Relaxed structures: Ti4InGeN2

In Ti4InGeN2, one N atom in 8 was replaced by C, O or S. All runs used one cell of 32 atoms, in which the atoms and the lattice relaxed.

Ti4InGeN2 (P-6m2), relaxed in PBEsol:
{"group": "P-6m2", "cell": {"a": 3.025, "c": 13.371}, "sites": [["Ge", "1d", "1/3", "2/3", 0.5], ["In", "1a", 0, 0, 0], ["N", "2i", "2/3", "1/3", 0.2604], ["Ti", "2g", 0, 0, 0.3463], ["Ti", "2h", "1/3", "2/3", 0.1783]]}

Ti4InGeN2 (P-6m2), relaxed in r2SCAN+rVV10:
{"group": "P-6m2", "cell": {"a": 3.039, "c": 13.416}, "sites": [["Ge", "1f", "2/3", "1/3", 0.5], ["In", "1a", 0, 0, 0], ["N", "2h", "1/3", "2/3", 0.2606], ["Ti", "2g", 0, 0, 0.347], ["Ti", "2i", "2/3", "1/3", 0.1779]]}

C substituting for N in Ti4InGeN2 (P-6m2), 1 in 8, relaxed in r2SCAN:
{"group": "P3m1", "cell": {"a": 6.117, "c": 13.425}, "sites": [["C", "1a", 0, 0, 0.2608], ["Ge", "1b", "1/3", "2/3", 0.5006], ["Ge", "3d", 0.3344, 0.1672, 0.5003], ["In", "1c", "2/3", "1/3", 0.9989], ["In", "3d", 0.1667, 0.3334, 0.9998], ["N", "1a", 0, 0, 0.7391], ["N", "3d", 0.0001, 0.5, 0.261], ["N", "3d", 0.0002, 0.5001, 0.7392], ["Ti", "1b", "1/3", "2/3", 0.1791], ["Ti", "1b", "1/3", "2/3", 0.821], ["Ti", "1c", "2/3", "1/3", 0.3468], ["Ti", "1c", "2/3", "1/3", 0.6535], ["Ti", "3d", 0.1666, 0.3333, 0.653], ["Ti", "3d", 0.1671, 0.3342, 0.3473], ["Ti", "3d", 0.3332, 0.1666, 0.8211], ["Ti", "3d", 0.3354, 0.1677, 0.1784]]}

C substituting for N in Ti4InGeN2 (P-6m2), 1 in 8, relaxed in PBEsol:
{"group": "P3m1", "cell": {"a": 6.067, "c": 13.363}, "sites": [["C", "1a", 0, 0, 0.2605], ["Ge", "1b", "1/3", "2/3", 0.5007], ["Ge", "3d", 0.3342, 0.1671, 0.5003], ["In", "1c", "2/3", "1/3", 0.9988], ["In", "3d", 0.1667, 0.3334, 0.9998], ["N", "1a", 0, 0, 0.7395], ["N", "3d", 0, 0.5, 0.2605], ["N", "3d", 0.0002, 0.5001, 0.7396], ["Ti", "1b", "1/3", "2/3", 0.1789], ["Ti", "1b", "1/3", "2/3", 0.8212], ["Ti", "1c", "2/3", "1/3", 0.3462], ["Ti", "1c", "2/3", "1/3", 0.6541], ["Ti", "3d", 0.1666, 0.3333, 0.6537], ["Ti", "3d", 0.1673, 0.3346, 0.3468], ["Ti", "3d", 0.3332, 0.1666, 0.8212], ["Ti", "3d", 0.3356, 0.1678, 0.1781]]}

C substituting for N in Ti4InGeN2 (P-6m2), 1 in 8, relaxed in r2SCAN+rVV10:
{"group": "P3m1", "cell": {"a": 6.098, "c": 13.4}, "sites": [["C", "1a", 0, 0, 0.2606], ["Ge", "1b", "1/3", "2/3", 0.5006], ["Ge", "3d", 0.3344, 0.1672, 0.5003], ["In", "1c", "2/3", "1/3", 0.9989], ["In", "3d", 0.1667, 0.3334, 0.9998], ["N", "1a", 0, 0, 0.7393], ["N", "3d", 0.0001, 0.5, 0.2608], ["N", "3d", 0.0002, 0.5001, 0.7394], ["Ti", "1b", "1/3", "2/3", 0.1786], ["Ti", "1b", "1/3", "2/3", 0.8214], ["Ti", "1c", "2/3", "1/3", 0.3468], ["Ti", "1c", "2/3", "1/3", 0.6535], ["Ti", "3d", 0.1666, 0.3333, 0.653], ["Ti", "3d", 0.1671, 0.3343, 0.3473], ["Ti", "3d", 0.3332, 0.1666, 0.8215], ["Ti", "3d", 0.3355, 0.1677, 0.178]]}

O substituting for N in Ti4InGeN2 (P-6m2), 1 in 8, relaxed in r2SCAN:
{"group": "P3m1", "cell": {"a": 6.099, "c": 13.439}, "sites": [["Ge", "1b", "1/3", "2/3", 0.5003], ["Ge", "3d", 0.3322, 0.1661, 0.4999], ["In", "1c", "2/3", "1/3", 0.9997], ["In", "3d", 0.1666, 0.3333, 0], ["N", "1a", 0, 0, 0.7392], ["N", "3d", 0.0003, 0.5002, 0.2609], ["N", "3d", 0.5001, 0.0002, 0.7392], ["O", "1a", 0, 0, 0.2609], ["Ti", "1b", "1/3", "2/3", 0.1783], ["Ti", "1b", "1/3", "2/3", 0.8215], ["Ti", "1c", "2/3", "1/3", 0.3473], ["Ti", "1c", "2/3", "1/3", 0.6528], ["Ti", "3d", 0.1667, 0.3334, 0.653], ["Ti", "3d", 0.1699, 0.3399, 0.3479], ["Ti", "3d", 0.3335, 0.1667, 0.8216], ["Ti", "3d", 0.3396, 0.1698, 0.1774]]}

O substituting for N in Ti4InGeN2 (P-6m2), 1 in 8, relaxed in PBEsol:
{"group": "P3m1", "cell": {"a": 6.054, "c": 13.359}, "sites": [["Ge", "1b", "1/3", "2/3", 0.5001], ["Ge", "3d", 0.3326, 0.1663, 0.4999], ["In", "1c", "2/3", "1/3", 0], ["In", "3d", 0.1667, 0.3333, 0], ["N", "1a", 0, 0, 0.7396], ["N", "3d", 0.0003, 0.5001, 0.2605], ["N", "3d", 0.5001, 0.0001, 0.7395], ["O", "1a", 0, 0, 0.2602], ["Ti", "1b", "1/3", "2/3", 0.1782], ["Ti", "1b", "1/3", "2/3", 0.8216], ["Ti", "1c", "2/3", "1/3", 0.3465], ["Ti", "1c", "2/3", "1/3", 0.6535], ["Ti", "3d", 0.1667, 0.3334, 0.6537], ["Ti", "3d", 0.1693, 0.3386, 0.347], ["Ti", "3d", 0.3335, 0.1667, 0.8217], ["Ti", "3d", 0.3385, 0.1692, 0.1776]]}

O substituting for N in Ti4InGeN2 (P-6m2), 1 in 8, relaxed in r2SCAN+rVV10:
{"group": "P3m1", "cell": {"a": 6.079, "c": 13.413}, "sites": [["Ge", "1b", "1/3", "2/3", 0.5003], ["Ge", "3d", 0.3323, 0.1661, 0.5], ["In", "1c", "2/3", "1/3", 0.9997], ["In", "3d", 0.1666, 0.3333, 0.9999], ["N", "1a", 0, 0, 0.7393], ["N", "3d", 0.0003, 0.5001, 0.2608], ["N", "3d", 0.5001, 0.0002, 0.7393], ["O", "1a", 0, 0, 0.2608], ["Ti", "1b", "1/3", "2/3", 0.1779], ["Ti", "1b", "1/3", "2/3", 0.8219], ["Ti", "1c", "2/3", "1/3", 0.3473], ["Ti", "1c", "2/3", "1/3", 0.6527], ["Ti", "3d", 0.1667, 0.3334, 0.653], ["Ti", "3d", 0.1698, 0.3396, 0.348], ["Ti", "3d", 0.3335, 0.1667, 0.822], ["Ti", "3d", 0.3392, 0.1696, 0.1771]]}

S substituting for N in Ti4InGeN2 (P-6m2), 1 in 8, relaxed in r2SCAN:
{"group": "P3m1", "cell": {"a": 6.209, "c": 13.39}, "sites": [["Ge", "1b", "1/3", "2/3", 0.5054], ["Ge", "3d", 0.3363, 0.1681, 0.5024], ["In", "1c", "2/3", "1/3", 0.9916], ["In", "3d", 0.1671, 0.3343, 0.9983], ["N", "1a", 0, 0, 0.738], ["N", "3d", 0.0005, 0.5002, 0.7385], ["N", "3d", 0.001, 0.5005, 0.2625], ["S", "1a", 0, 0, 0.2584], ["Ti", "1b", "1/3", "2/3", 0.1798], ["Ti", "1b", "1/3", "2/3", 0.8186], ["Ti", "1c", "2/3", "1/3", 0.349], ["Ti", "1c", "2/3", "1/3", 0.6551], ["Ti", "3d", 0.1665, 0.3329, 0.6541], ["Ti", "3d", 0.1773, 0.3546, 0.3538], ["Ti", "3d", 0.3323, 0.1662, 0.8184], ["Ti", "3d", 0.3635, 0.1817, 0.1733]]}

S substituting for N in Ti4InGeN2 (P-6m2), 1 in 8, relaxed in PBEsol:
{"group": "P3m1", "cell": {"a": 6.158, "c": 13.323}, "sites": [["Ge", "1b", "1/3", "2/3", 0.5054], ["Ge", "3d", 0.3359, 0.1679, 0.5022], ["In", "1c", "2/3", "1/3", 0.9919], ["In", "3d", 0.167, 0.3341, 0.9984], ["N", "1a", 0, 0, 0.7387], ["N", "3d", 0.0004, 0.5002, 0.7391], ["N", "3d", 0.0009, 0.5004, 0.2619], ["S", "1a", 0, 0, 0.2579], ["Ti", "1b", "1/3", "2/3", 0.1795], ["Ti", "1b", "1/3", "2/3", 0.819], ["Ti", "1c", "2/3", "1/3", 0.3477], ["Ti", "1c", "2/3", "1/3", 0.656], ["Ti", "3d", 0.1664, 0.3329, 0.6552], ["Ti", "3d", 0.1771, 0.3541, 0.3524], ["Ti", "3d", 0.3325, 0.1662, 0.8188], ["Ti", "3d", 0.3625, 0.1812, 0.1733]]}

S substituting for N in Ti4InGeN2 (P-6m2), 1 in 8, relaxed in r2SCAN+rVV10:
{"group": "P3m1", "cell": {"a": 6.189, "c": 13.362}, "sites": [["Ge", "1b", "1/3", "2/3", 0.5054], ["Ge", "3d", 0.3362, 0.1681, 0.5023], ["In", "1c", "2/3", "1/3", 0.9916], ["In", "3d", 0.1671, 0.3343, 0.9984], ["N", "1a", 0, 0, 0.7381], ["N", "3d", 0.0005, 0.5002, 0.7387], ["N", "3d", 0.001, 0.5005, 0.2624], ["S", "1a", 0, 0, 0.2583], ["Ti", "1b", "1/3", "2/3", 0.1794], ["Ti", "1b", "1/3", "2/3", 0.8191], ["Ti", "1c", "2/3", "1/3", 0.3489], ["Ti", "1c", "2/3", "1/3", 0.6549], ["Ti", "3d", 0.1665, 0.3329, 0.6539], ["Ti", "3d", 0.1772, 0.3543, 0.3539], ["Ti", "3d", 0.3323, 0.1661, 0.8189], ["Ti", "3d", 0.3631, 0.1815, 0.1729]]}
